Crystal record: BaMn5O7 (P63mc)

The starting structure is that of BaCo4InO7 (P63mc), with In replaced by Mn, and Co replaced by Mn.

VASP relaxed the atoms and the lattice in PBE+U, with PBE PAW potentials (O, Mn_pv, Ba_sv_GW), a 520 eV cutoff, Gaussian smearing of 0.05 eV, U = 3.9 eV on Mn d and 4×4×2 k-points along the computed cell's own vectors. r2SCAN was run once at that geometry, with no U, from the same starting spins. The spins are collinear and spin–orbit coupling is left out, so no moment has an orbital part. An atom's moment is the part within a sphere round it, so the atoms' moments needn't add up to the cell's. In a test, such moments on V to Ni lay typically 0.2 to 0.4 μB from measured ordered moments. In a test, a search of spin orders like the one below ended with antiparallel spins for three in four known antiferromagnets, and with parallel ones for seven in eight ferromagnets.

Computing times, on virtual CPUs of a shared server
Method | k-points | Work | Runs | Total CPU time
PBE+U (VASP) | 4×4×2 | 1 cell of 26 atoms, relaxed | 8 | 4.4 h
r2SCAN (VASP) | 4×4×2 | 1 cell of 26 atoms, fixed geometry | 1 | 68 min
A total includes any relaxation, mostly from another method's geometry, and further runs for band edges, spin states, other properties or references, whose cells and meshes can differ.

A machine-learned potential finds that the relaxed structure, once disturbed, distorts and gains about 9 meV per atom or more. In a metal, r2SCAN tends to overstate moments. The PBE+U formation energy is against the pure elements, each relaxed by the same method but with no U on Mn. It includes the fitted corrections of Wang et al. (2021) that the Materials Project uses: −0.687 eV for each O and −1.668 eV for each Mn. In a test on known compounds, such values lay typically 0.05 eV per atom from measured enthalpies, and over 0.18 in one case of ten. It doesn't show whether the crystal is stable against other compounds.

The crystal is hexagonal (P63mc). Its 26-atom cell in extended XYZ format, in Å:
26
Lattice="6.3266 0 0 -3.1633 5.479 0 0 0 10.5434" pbc="T T T"
O 0 1.926 5.216
O 4.658 0.963 10.488
O 1.668 0.963 10.488
O 1.495 4.516 5.216
O -1.495 4.516 5.216
O 3.163 3.553 10.488
O 0 0 2.475
O 0 0 7.747
O 3.163 0.021 8.154
O 1.563 2.75 2.882
O -1.563 2.75 2.882
O 4.727 2.729 8.154
O 0 5.458 2.882
O 1.6 2.729 8.154
Mn 0 1.917 7.209
Mn 4.667 0.958 1.937
Mn 1.66 0.958 1.937
Mn 1.503 4.521 7.209
Mn -1.503 4.521 7.209
Mn 3.163 3.562 1.937
Mn 0 0 9.822
Mn 0 0 4.551
Mn 0 3.653 3.999
Mn 3.163 1.826 9.27
Ba 0 3.653 10.285
Ba 3.163 1.826 5.014

Spin moments in μB, in the same order of atoms:
PBE+U: −0.03 −0.03 −0.03 −0.03 −0.03 −0.03 0.04 0.04 0.00 0.00 0.00 0.00 0.00 0.00 4.40 4.40 4.40 4.40 4.40 4.40 4.49 4.49 4.19 4.19 0.01 0.01
r2SCAN: 0.06 0.06 0.06 0.06 0.06 0.06 0.13 0.13 0.09 0.09 0.09 0.09 0.09 0.09 4.24 4.24 4.24 4.24 4.24 4.24 4.35 4.35 4.04 4.04 0.00 0.00

Property | Method and value
Net spin moment of the 26-atom cell | PBE+U gives 46.00 μB, r2SCAN gives 46.00 μB
Formation energy | PBE+U gives −2.060 eV/atom
Volume | PBE+U gives 14.06 Å³ per atom

In PBE+U the state given has parallel spins, and no gap or one of under 0.1 eV. Its spins started with sizes of 5 μB on Mn. The crystal was first relaxed from a start with parallel spins, and two other patterns of signs were then tried at that geometry. The first state is the one given. The nearest other had antiparallel spins that don't cancel, with a net moment of 6.66 μB for this cell, and lay 4 meV per atom of Mn above it. So small a difference leaves the true order open. The relaxation kept the symmetry of the atoms and their starting spins. Any distortions of under 0.02 Å were then averaged out.